Relaxed structures: InGa3Al2Sb6

The amount of Hg in InGa3Al2Sb6 was varied, by putting it in place of one Al atom (site 1 of 2) in cells of 36 and 24 atoms. In each cell the atoms and the lattice relaxed.

InGa3Al2Sb6 (P3m1), relaxed in PBE (CP2K):
{"group": "P3m1", "cell": {"a": 4.441, "c": 22.026}, "sites": [["Al", "1a", 0, 0, 0.1701], ["Al", "1b", "1/3", "2/3", 0.006], ["Ga", "1a", 0, 0, 0.4962], ["Ga", "1b", "1/3", "2/3", 0.3341], ["Ga", "1b", "1/3", "2/3", 0.6601], ["In", "1a", 0, 0, 0.8314], ["Sb", "1a", 0, 0, 0.0466], ["Sb", "1a", 0, 0, 0.3738], ["Sb", "1a", 0, 0, 0.701], ["Sb", "1b", "1/3", "2/3", 0.2106], ["Sb", "1b", "1/3", "2/3", 0.5371], ["Sb", "1b", "1/3", "2/3", 0.8832]]}

Hg substituting for Al (site 1 of 2) in InGa3Al2Sb6 (P3m1), 16.7% Hg, relaxed in r2SCAN (VASP):
{"group": "P31m", "cell": {"a": 7.589, "c": 21.835}, "sites": [["Al", "2b", "1/3", "2/3", 0.9936], ["Al", "3c", 0, 0.3369, 0.8293], ["Ga", "1a", 0, 0, 0.3394], ["Ga", "1a", 0, 0, 0.6677], ["Ga", "2b", "1/3", "2/3", 0.3414], ["Ga", "2b", "1/3", "2/3", 0.665], ["Ga", "3c", 0, 0.3321, 0.5033], ["Hg", "1a", 0, 0, 0.9913], ["In", "3c", 0, 0.333, 0.1707], ["Sb", "1a", 0, 0, 0.1204], ["Sb", "1a", 0, 0, 0.462], ["Sb", "1a", 0, 0, 0.7902], ["Sb", "2b", "1/3", "2/3", 0.1175], ["Sb", "2b", "1/3", "2/3", 0.4636], ["Sb", "2b", "1/3", "2/3", 0.7868], ["Sb", "3c", 0, 0.332, 0.6255], ["Sb", "3c", 0, 0.3353, 0.3004], ["Sb", "3c", 0, 0.347, 0.9515]]}

Hg substituting for Al (site 1 of 2) in InGa3Al2Sb6 (P3m1), 16.7% Hg, relaxed in PBEsol (VASP):
{"group": "P31m", "cell": {"a": 7.559, "c": 21.737}, "sites": [["Al", "2b", "1/3", "2/3", 0.9938], ["Al", "3c", 0, 0.3369, 0.8293], ["Ga", "1a", 0, 0, 0.3393], ["Ga", "1a", 0, 0, 0.6677], ["Ga", "2b", "1/3", "2/3", 0.3412], ["Ga", "2b", "1/3", "2/3", 0.6648], ["Ga", "3c", 0, 0.332, 0.5032], ["Hg", "1a", 0, 0, 0.9915], ["In", "3c", 0, 0.3325, 0.1709], ["Sb", "1a", 0, 0, 0.1199], ["Sb", "1a", 0, 0, 0.4619], ["Sb", "1a", 0, 0, 0.7901], ["Sb", "2b", "1/3", "2/3", 0.1179], ["Sb", "2b", "1/3", "2/3", 0.4636], ["Sb", "2b", "1/3", "2/3", 0.7867], ["Sb", "3c", 0, 0.3318, 0.6255], ["Sb", "3c", 0, 0.3352, 0.3004], ["Sb", "3c", 0, 0.3457, 0.9518]]}

Hg substituting for Al (site 1 of 2) in InGa3Al2Sb6 (P3m1), 16.7% Hg, relaxed in PBE (CP2K):
{"group": "P31m", "cell": {"a": 7.691, "c": 22.157}, "sites": [["Al", "2b", "1/3", "2/3", 0.0065], ["Al", "3c", 0, 0.6623, 0.1703], ["Ga", "1a", 0, 0, 0.3314], ["Ga", "1a", 0, 0, 0.6598], ["Ga", "2b", "1/3", "2/3", 0.3345], ["Ga", "2b", "1/3", "2/3", 0.6594], ["Ga", "3c", 0, 0.6669, 0.496], ["Hg", "1a", 0, 0, 0.0107], ["In", "3c", 0, 0.6682, 0.8298], ["Sb", "1a", 0, 0, 0.2085], ["Sb", "1a", 0, 0, 0.5372], ["Sb", "1a", 0, 0, 0.881], ["Sb", "2b", "1/3", "2/3", 0.2125], ["Sb", "2b", "1/3", "2/3", 0.5367], ["Sb", "2b", "1/3", "2/3", 0.883], ["Sb", "3c", 0, 0.6504, 0.0486], ["Sb", "3c", 0, 0.6655, 0.7001], ["Sb", "3c", 0, 0.6681, 0.3741]]}

Hg substituting for Al (site 1 of 2) in InGa3Al2Sb6 (P3m1), 25% Hg, relaxed in r2SCAN (VASP):
24
Lattice="4.3777 0 0 -2.1889 -3.7912 0 0 0 -43.9511" pbc="T T T"
Sb 0 -2.527 -41.224
In 0 0 -40.063
Sb 0 0 -37.222
Ga 0 -2.527 -36.342
Sb 0 -2.527 -33.666
Ga 0 0 -32.787
Sb 0 0 -30.113
Ga 0 -2.527 -29.233
Sb 0 -2.527 -26.557
Al 0 0 -25.669
Sb 0 0 -22.977
Al 0 -2.527 -22.086
Sb 0 -2.527 -19.414
In 0 0 -18.285
Sb 0 0 -15.464
Ga 0 -2.527 -14.579
Sb 0 -2.527 -11.918
Ga 0 0 -11.028
Sb 0 0 -8.369
Ga 0 -2.527 -7.473
Sb 0 -2.527 -4.813
Al 0 0 -3.9
Sb 0 0 -1.236
Hg 0 -2.527 -0.04

Hg substituting for Al (site 1 of 2) in InGa3Al2Sb6 (P3m1), 25% Hg, relaxed in PBEsol (VASP):
24
Lattice="4.3608 0 0 -2.1804 -3.7766 0 0 0 -43.7396" pbc="T T T"
Sb 0 -2.518 -41.038
In 0 0 -39.877
Sb 0 0 -37.054
Ga 0 -2.518 -36.181
Sb 0 -2.518 -33.515
Ga 0 0 -32.642
Sb 0 0 -29.978
Ga 0 -2.518 -29.105
Sb 0 -2.518 -26.439
Al 0 0 -25.552
Sb 0 0 -22.868
Al 0 -2.518 -21.978
Sb 0 -2.518 -19.311
In 0 0 -18.185
Sb 0 0 -15.381
Ga 0 -2.518 -14.502
Sb 0 -2.518 -11.852
Ga 0 0 -10.968
Sb 0 0 -8.319
Ga 0 -2.518 -7.431
Sb 0 -2.518 -4.782
Al 0 0 -3.868
Sb 0 0 -1.209
Hg 0 -2.518 -0.045
